Relaxed structures: Sr2YTaO6

Films of Sr2YTaO6 with (010) faces were cut to different thicknesses. Each has the bulk's composition, and bare surfaces. The in-plane lattice was held at the bulk's, and all atoms relaxed.

Sr2YTaO6 (P21/c), relaxed in HSE06:
{"group": "P2_1/c", "cell": {"a": 5.797, "b": 5.878, "c": 10.056, "beta": 125.01}, "sites": [["O", "4e", 0.1851, 0.5244, 0.7656], ["O", "4e", 0.2675, 0.1973, 0.5407], ["O", "4e", 0.3502, 0.7264, 0.5449], ["Sr", "4e", 0.258, 0.5361, 0.2495], ["Ta", "2d", 0.5, 0, 0.5], ["Y", "2a", 0, 0, 0]]}

Sr2YTaO6 (P21/c), relaxed in r2SCAN+D3(BJ)-ATM:
{"group": "P2_1/c", "cell": {"a": 5.795, "b": 5.871, "c": 10.048, "beta": 125.03}, "sites": [["O", "4e", 0.1842, 0.5239, 0.7654], ["O", "4e", 0.2674, 0.197, 0.5413], ["O", "4e", 0.3508, 0.7254, 0.5449], ["Sr", "4e", 0.258, 0.5365, 0.2497], ["Ta", "2d", 0.5, 0, 0.5], ["Y", "2a", 0, 0, 0]]}

The (010) surface of Sr2YTaO6 (P21/c), 5.9 Å film, relaxed in HSE06:
20
Lattice="5.7967 0.0011 0 -0.0294 8.2363 0 0 0 18.5652" pbc="T T F"
O 4.298 4.031 6.842
O 3.943 0.12 6.88
Sr 3.11 6.167 7.218
Sr 2.798 2.128 7.547
O 0.367 2.202 7.782
Y 5.562 0.091 8.148
Ta 5.615 4.064 8.163
O 5.346 6.041 8.313
O 1.754 4.424 8.415
O 1.855 7.802 8.796
O 4.768 3.685 9.769
O 4.667 0.306 10.15
O 2.462 1.922 10.252
Y 2.649 4.208 10.417
Ta 2.702 8.181 10.402
O 3.25 6.321 10.783
Sr 5.682 6.247 11.018
Sr 0.226 2.048 11.347
O 1.03 4.238 11.685
O 1.385 8.149 11.723

The (010) surface of Sr2YTaO6 (P21/c), 5.9 Å film, relaxed in PBEsol:
20
Lattice="5.7716 0.0001 0 -0.0308 8.2012 0 0 0 18.5652" pbc="T T F"
O 4.275 4.018 6.84
O 3.913 0.127 6.907
Sr 3.103 6.139 7.221
Sr 2.797 2.135 7.582
O 0.386 2.191 7.758
Y 5.542 0.1 8.16
Ta 5.591 4.041 8.171
O 5.295 6.017 8.349
O 1.755 4.425 8.418
O 1.833 7.712 8.8
O 4.734 3.611 9.765
O 4.656 0.324 10.148
O 2.425 1.917 10.216
Y 2.641 4.201 10.406
Ta 2.69 8.141 10.394
O 3.257 6.292 10.807
Sr 5.667 6.235 10.983
Sr 0.232 2.039 11.344
O 1.012 4.228 11.658
O 1.374 8.119 11.725

The (010) surface of Sr2YTaO6 (P21/c), 5.9 Å film, relaxed in r2SCAN:
20
Lattice="5.8078 0.0009 0 -0.0298 8.2467 0 0 0 18.5652" pbc="T T F"
O 4.304 4.034 6.849
O 3.947 0.121 6.87
Sr 3.108 6.172 7.218
Sr 2.808 2.131 7.57
O 0.369 2.206 7.788
Y 5.575 0.09 8.137
Ta 5.626 4.068 8.17
O 5.354 6.05 8.323
O 1.758 4.434 8.425
O 1.862 7.809 8.784
O 4.781 3.686 9.781
O 4.677 0.311 10.14
O 2.465 1.926 10.242
Y 2.656 4.213 10.429
Ta 2.707 8.191 10.395
O 3.258 6.33 10.777
Sr 5.697 6.255 10.995
Sr 0.219 2.048 11.347
O 1.029 4.244 11.695
O 1.385 8.157 11.716

The (010) surface of Sr2YTaO6 (P21/c), 5.9 Å film, relaxed in r2SCAN+D3(BJ)-ATM:
20
Lattice="5.7953 0.0012 0 -0.0293 8.2281 0 0 0 18.5652" pbc="T T F"
O 4.295 4.026 6.846
O 3.94 0.122 6.867
Sr 3.099 6.159 7.212
Sr 2.804 2.126 7.571
O 0.371 2.201 7.782
Y 5.564 0.09 8.138
Ta 5.614 4.059 8.17
O 5.338 6.038 8.327
O 1.756 4.428 8.425
O 1.859 7.785 8.785
O 4.772 3.671 9.78
O 4.668 0.314 10.14
O 2.455 1.923 10.238
Y 2.652 4.204 10.427
Ta 2.702 8.172 10.395
O 3.254 6.315 10.783
Sr 5.687 6.241 10.995
Sr 0.216 2.044 11.353
O 1.028 4.236 11.698
O 1.382 8.14 11.719

The (010) surface of Sr2YTaO6 (P21/c), 8.8 Å film, relaxed in HSE06:
30
Lattice="5.7967 0.0011 0 -0.0294 8.2363 0 0 0 21.4965" pbc="T T F"
O 3.637 8.177 6.837
O 4.057 4.125 7.018
O 0.295 2.239 7.372
Y 5.529 0.063 7.668
Sr 2.768 2.021 7.707
Sr 2.749 6.14 7.77
O 0.1 6.009 7.908
Ta 5.627 4.021 8.009
O 1.7 4.029 8.844
O 1.565 0.117 9.272
O 4.428 0.423 9.527
O 4.804 3.737 9.652
O 3.159 6.301 10.334
Sr 5.709 6.406 10.57
Ta 2.898 0.001 10.748
Y 2.884 4.119 10.748
Sr 0.058 1.832 10.926
O 2.608 1.936 11.162
O 0.963 4.5 11.844
O 1.339 7.814 11.969
O 4.202 8.121 12.224
O 4.067 4.208 12.653
Ta 0.14 4.217 13.488
O 5.667 2.229 13.588
Sr 3.018 2.098 13.726
Sr 2.999 6.217 13.79
Y 0.239 8.175 13.829
O 5.472 5.999 14.125
O 1.71 4.113 14.478
O 2.131 0.06 14.659

The (010) surface of Sr2YTaO6 (P21/c), 8.8 Å film, relaxed in PBEsol:
30
Lattice="5.7716 0.0001 0 -0.0308 8.2012 0 0 0 21.4965" pbc="T T F"
O 3.593 8.137 6.857
O 4.006 4.099 7.042
O 0.3 2.224 7.364
Y 5.5 0.062 7.664
Sr 2.751 2.002 7.757
Sr 2.726 6.105 7.788
O 0.09 5.988 7.916
Ta 5.594 3.995 8.019
O 1.692 4.013 8.859
O 1.522 0.113 9.292
O 4.389 0.46 9.507
O 4.782 3.697 9.671
O 3.163 6.271 10.314
Sr 5.69 6.382 10.559
Ta 2.886 0 10.748
Y 2.87 4.101 10.748
Sr 0.051 1.82 10.938
O 2.578 1.931 11.182
O 0.959 4.504 11.825
O 1.352 7.742 11.989
O 4.219 8.089 12.205
O 4.048 4.188 12.637
Ta 0.147 4.206 13.477
O 5.651 2.213 13.58
Sr 3.015 2.097 13.708
Sr 2.989 6.199 13.74
Y 0.241 8.139 13.833
O 5.441 5.977 14.133
O 1.735 4.102 14.455
O 2.148 0.064 14.639

The (010) surface of Sr2YTaO6 (P21/c), 8.8 Å film, relaxed in r2SCAN:
30
Lattice="5.8078 0.0009 0 -0.0298 8.2467 0 0 0 21.4965" pbc="T T F"
O 3.632 8.189 6.83
O 4.051 4.127 7.023
O 0.294 2.243 7.371
Y 5.539 0.062 7.65
Sr 2.776 2.019 7.739
Sr 2.749 6.149 7.775
O 0.087 6.019 7.909
Ta 5.631 4.024 8.008
O 1.698 4.043 8.849
O 1.558 0.107 9.273
O 4.427 0.431 9.515
O 4.812 3.736 9.657
O 3.169 6.309 10.338
Sr 5.726 6.413 10.562
Ta 2.904 0 10.748
Y 2.889 4.124 10.748
Sr 0.052 1.835 10.934
O 2.609 1.939 11.158
O 0.966 4.512 11.84
O 1.351 7.816 11.982
O 4.22 8.14 12.223
O 4.08 4.205 12.648
Ta 0.147 4.223 13.489
O 5.691 2.229 13.587
Sr 3.029 2.099 13.721
Sr 3.002 6.229 13.758
Y 0.239 8.186 13.846
O 5.484 6.005 14.125
O 1.727 4.12 14.474
O 2.146 0.058 14.667

The (010) surface of Sr2YTaO6 (P21/c), 8.8 Å film, relaxed in r2SCAN+D3(BJ)-ATM:
30
Lattice="5.7953 0.0012 0 -0.0293 8.2281 0 0 0 21.4965" pbc="T T F"
O 3.62 8.171 6.833
O 4.037 4.117 7.026
O 0.298 2.237 7.369
Y 5.528 0.062 7.649
Sr 2.772 2.013 7.754
Sr 2.742 6.135 7.78
O 0.085 6.007 7.909
Ta 5.617 4.014 8.008
O 1.691 4.036 8.855
O 1.547 0.104 9.279
O 4.412 0.438 9.51
O 4.799 3.722 9.656
O 3.168 6.294 10.337
Sr 5.717 6.398 10.56
Ta 2.898 0.001 10.748
Y 2.883 4.115 10.748
Sr 0.049 1.831 10.937
O 2.598 1.935 11.16
O 0.967 4.507 11.84
O 1.354 7.791 11.986
O 4.219 8.125 12.217
O 4.075 4.193 12.641
Ta 0.149 4.215 13.488
O 5.681 2.223 13.588
Sr 3.024 2.094 13.717
Sr 2.994 6.216 13.743
Y 0.238 8.168 13.847
O 5.468 5.992 14.127
O 1.729 4.113 14.471
O 2.146 0.058 14.664

The (010) surface of Sr2YTaO6 (P21/c), 11.7 Å film, relaxed in HSE06:
40
Lattice="5.7967 0.0011 0 -0.0294 8.2363 0 0 0 24.4277" pbc="T T F"
O 3.774 0.062 6.84
O 4.118 4.008 6.927
O 0.425 2.243 7.532
Sr 2.955 6.174 7.566
Y 5.61 0.075 7.75
Sr 2.838 2.05 7.821
O 5.644 6.038 7.863
Ta 5.645 4.051 7.989
O 1.716 4.333 8.774
O 1.74 7.94 9.129
O 4.807 3.804 9.623
O 4.57 0.299 9.651
O 2.467 1.943 10.606
Sr 0.021 6.28 10.562
Ta 2.871 0.019 10.692
Y 2.821 4.114 10.697
O 3.313 6.301 10.812
Sr 5.751 2.002 11.088
O 1.292 7.939 11.907
O 1.119 4.465 12.051
O 4.032 0.348 12.377
O 4.205 3.822 12.521
Sr 2.838 6.119 13.339
O 0.43 2.182 13.615
Ta 5.755 4.138 13.736
Y 5.705 8.232 13.731
O 5.351 6.062 13.821
Sr 2.934 2.162 13.865
O 1.657 4.416 14.776
O 1.893 7.922 14.805
O 4.653 3.822 15.299
O 4.629 0.216 15.654
Ta 2.732 8.169 16.439
O 2.76 1.919 16.565
Sr 5.722 6.168 16.607
Y 2.697 4.193 16.678
Sr 0.072 2.055 16.862
O 3.309 6.361 16.896
O 1.205 8.126 17.5
O 0.861 4.18 17.587

The (010) surface of Sr2YTaO6 (P21/c), 11.7 Å film, relaxed in PBEsol:
40
Lattice="5.7716 0.0001 0 -0.0308 8.2012 0 0 0 24.4277" pbc="T T F"
O 3.746 0.072 6.866
O 4.07 3.98 6.953
O 0.443 2.234 7.529
Sr 2.956 6.148 7.595
Y 5.595 0.081 7.748
Sr 2.829 2.036 7.884
O 5.586 6.019 7.88
Ta 5.613 4.027 8.004
O 1.701 4.343 8.804
O 1.731 7.881 9.127
O 4.562 0.312 9.648
O 4.78 3.763 9.644
Sr 0.038 6.25 10.53
O 2.435 1.937 10.587
Ta 2.864 0.014 10.696
Y 2.808 4.096 10.709
O 3.33 6.268 10.82
Sr 5.728 1.989 11.098
O 1.281 7.888 11.907
O 1.111 4.471 12.05
O 4.013 0.37 12.378
O 4.182 3.787 12.521
Sr 2.827 6.09 13.33
O 0.46 2.168 13.608
Ta 5.735 4.115 13.731
Y 5.678 8.196 13.719
O 5.306 6.038 13.84
Sr 2.939 2.149 13.898
O 1.66 4.413 14.78
O 1.879 7.864 14.783
O 4.632 3.78 15.3
O 4.603 0.243 15.623
Ta 2.712 8.128 16.424
O 2.716 1.919 16.547
Sr 5.7 6.137 16.544
Y 2.694 4.182 16.68
Sr 0.086 2.047 16.833
O 3.314 6.335 16.898
O 1.169 8.08 17.475
O 0.845 4.173 17.562

The (010) surface of Sr2YTaO6 (P21/c), 11.7 Å film, relaxed in r2SCAN:
40
Lattice="5.8078 0.0009 0 -0.0298 8.2467 0 0 0 24.4277" pbc="T T F"
O 3.769 0.064 6.836
O 4.109 4.012 6.937
O 0.426 2.248 7.526
Sr 2.949 6.182 7.585
Y 5.623 0.076 7.724
O 5.662 6.045 7.849
Sr 2.844 2.048 7.855
Ta 5.65 4.055 7.984
O 1.711 4.341 8.791
O 1.739 7.953 9.125
O 4.579 0.303 9.635
O 4.816 3.811 9.626
Sr 0.032 6.282 10.545
O 2.476 1.946 10.604
Ta 2.882 0.017 10.691
Y 2.831 4.119 10.704
O 3.328 6.308 10.802
Sr 5.769 2.003 11.08
O 1.299 7.944 11.905
O 1.123 4.474 12.056
O 4.042 0.351 12.372
O 4.218 3.821 12.522
Sr 2.85 6.126 13.348
O 0.439 2.184 13.626
Ta 5.771 4.141 13.737
Y 5.72 8.242 13.724
O 5.365 6.07 13.823
Sr 2.951 2.159 13.883
O 1.66 4.426 14.792
O 1.897 7.934 14.802
O 4.658 3.831 15.303
O 4.63 0.218 15.636
Ta 2.731 8.178 16.443
O 2.773 1.922 16.578
Sr 5.733 6.171 16.573
Y 2.704 4.199 16.704
Sr 0.06 2.059 16.843
O 3.315 6.372 16.901
O 1.19 8.134 17.491
O 0.85 4.187 17.592

The (010) surface of Sr2YTaO6 (P21/c), 11.7 Å film, relaxed in r2SCAN+D3(BJ)-ATM:
40
Lattice="5.7953 0.0012 0 -0.0293 8.2281 0 0 0 24.4277" pbc="T T F"
O 3.755 0.065 6.842
O 4.093 4.004 6.946
O 0.428 2.244 7.525
Sr 2.934 6.17 7.596
Y 5.612 0.076 7.723
O 5.66 6.033 7.846
Sr 2.839 2.042 7.873
Ta 5.638 4.046 7.987
O 1.705 4.331 8.804
O 1.732 7.936 9.13
O 4.57 0.306 9.635
O 4.805 3.801 9.63
Sr 0.036 6.265 10.544
O 2.467 1.942 10.609
Ta 2.878 0.017 10.694
Y 2.827 4.109 10.71
O 3.328 6.293 10.803
Sr 5.758 2 11.081
O 1.297 7.921 11.907
O 1.121 4.467 12.056
O 4.033 0.353 12.371
O 4.21 3.808 12.521
Sr 2.846 6.113 13.347
O 0.445 2.178 13.625
Ta 5.761 4.131 13.734
Y 5.71 8.224 13.718
O 5.35 6.057 13.819
Sr 2.949 2.152 13.884
O 1.658 4.419 14.792
O 1.893 7.914 14.798
O 4.644 3.823 15.298
O 4.617 0.217 15.623
Ta 2.725 8.16 16.441
O 2.777 1.918 16.581
Sr 5.722 6.157 16.555
Y 2.7 4.189 16.705
Sr 0.051 2.055 16.831
O 3.311 6.358 16.902
O 1.181 8.118 17.481
O 0.843 4.178 17.585
